Relaxed structures: TiMoSi2

In TiMoSi2, every Mo atom was replaced by V, Ta or W. Each began in the structure of TiMoSi2, and the atoms and the lattice relaxed within its symmetry.

TiMoSi2 (Pmm2), relaxed in PBE (SIESTA):
{"group": "Pmm2", "cell": {"a": 3.107, "b": 4.032, "c": 4.714}, "sites": [["Mo", "1c", 0.5, 0, 0.481], ["Si", "1b", 0, 0.5, 0.6156], ["Si", "1d", 0.5, 0.5, 0.1252], ["Ti", "1a", 0, 0, 0.9812]]}

TiVSi2 (Pmm2), relaxed in r2SCAN (VASP):
{"group": "Pmm2", "cell": {"a": 2.799, "b": 4.058, "c": 4.882}, "sites": [["Si", "1b", 0, 0.5, 0.6239], ["Si", "1d", 0.5, 0.5, 0.1468], ["Ti", "1a", 0, 0, 0.9651], ["V", "1c", 0.5, 0, 0.4672]]}

TiVSi2 (Pmm2), relaxed in LDA (VASP):
{"group": "Pmm2", "cell": {"a": 2.77, "b": 4.014, "c": 4.821}, "sites": [["Si", "1b", 0, 0.5, 0.6257], ["Si", "1d", 0.5, 0.5, 0.1444], ["Ti", "1a", 0, 0, 0.9657], ["V", "1c", 0.5, 0, 0.4672]]}

TiVSi2 (Pmm2), relaxed in PBE (SIESTA):
{"group": "Pmm2", "cell": {"a": 2.825, "b": 4.077, "c": 4.912}, "sites": [["Si", "1b", 0, 0.5, 0.6247], ["Si", "1d", 0.5, 0.5, 0.1452], ["Ti", "1a", 0, 0, 0.9655], ["V", "1c", 0.5, 0, 0.4676]]}

TiTaSi2 (Pmm2), relaxed in r2SCAN (VASP):
{"group": "Pmm2", "cell": {"a": 2.921, "b": 4.143, "c": 5.052}, "sites": [["Si", "1b", 0, 0.5, 0.6442], ["Si", "1d", 0.5, 0.5, 0.1245], ["Ta", "1c", 0.5, 0, 0.465], ["Ti", "1a", 0, 0, 0.9692]]}

TiTaSi2 (Pmm2), relaxed in LDA (VASP):
{"group": "Pmm2", "cell": {"a": 2.881, "b": 4.119, "c": 4.99}, "sites": [["Si", "1b", 0, 0.5, 0.645], ["Si", "1d", 0.5, 0.5, 0.1239], ["Ta", "1c", 0.5, 0, 0.4647], ["Ti", "1a", 0, 0, 0.9694]]}

TiTaSi2 (Pmm2), relaxed in PBE (SIESTA):
{"group": "Pmm2", "cell": {"a": 2.933, "b": 4.165, "c": 5.085}, "sites": [["Si", "1b", 0, 0.5, 0.6441], ["Si", "1d", 0.5, 0.5, 0.125], ["Ta", "1c", 0.5, 0, 0.4648], ["Ti", "1a", 0, 0, 0.9691]]}

TiWSi2 (Pmm2), relaxed in LDA (VASP):
{"group": "Pmm2", "cell": {"a": 3.027, "b": 3.982, "c": 4.691}, "sites": [["Si", "1b", 0, 0.5, 0.6231], ["Si", "1d", 0.5, 0.5, 0.126], ["Ti", "1a", 0, 0, 0.9773], ["W", "1c", 0.5, 0, 0.4765]]}

TiWSi2 (Pmm2), relaxed in PBE (SIESTA):
{"group": "Pmm2", "cell": {"a": 3.074, "b": 4.037, "c": 4.777}, "sites": [["Si", "1b", 0, 0.5, 0.6218], ["Si", "1d", 0.5, 0.5, 0.1288], ["Ti", "1a", 0, 0, 0.9763], ["W", "1c", 0.5, 0, 0.4761]]}

TiTaSi2 (Pmm2), held on the lattice of TiMoSi2, relaxed in r2SCAN (VASP):
{"group": "Pmm2", "cell": {"a": 3.113, "b": 4.006, "c": 4.659}, "sites": [["Si", "1b", 0, 0.5, 0.6289], ["Si", "1d", 0.5, 0.5, 0.0974], ["Ta", "1c", 0.5, 0, 0.486], ["Ti", "1a", 0, 0, 0.9907]]}

TiTaSi2 (Pmm2), held on the lattice of TiMoSi2, relaxed in LDA (VASP):
{"group": "Pmm2", "cell": {"a": 3.07, "b": 3.968, "c": 4.617}, "sites": [["Si", "1b", 0, 0.5, 0.6291], ["Si", "1d", 0.5, 0.5, 0.0994], ["Ta", "1c", 0.5, 0, 0.4849], ["Ti", "1a", 0, 0, 0.9896]]}

TiTaSi2 (Pmm2), held on the lattice of TiMoSi2, relaxed in PBE (SIESTA):
{"group": "Pmm2", "cell": {"a": 3.107, "b": 4.031, "c": 4.714}, "sites": [["Si", "1b", 0, 0.5, 0.6303], ["Si", "1d", 0.5, 0.5, 0.1019], ["Ta", "1c", 0.5, 0, 0.483], ["Ti", "1a", 0, 0, 0.9879]]}
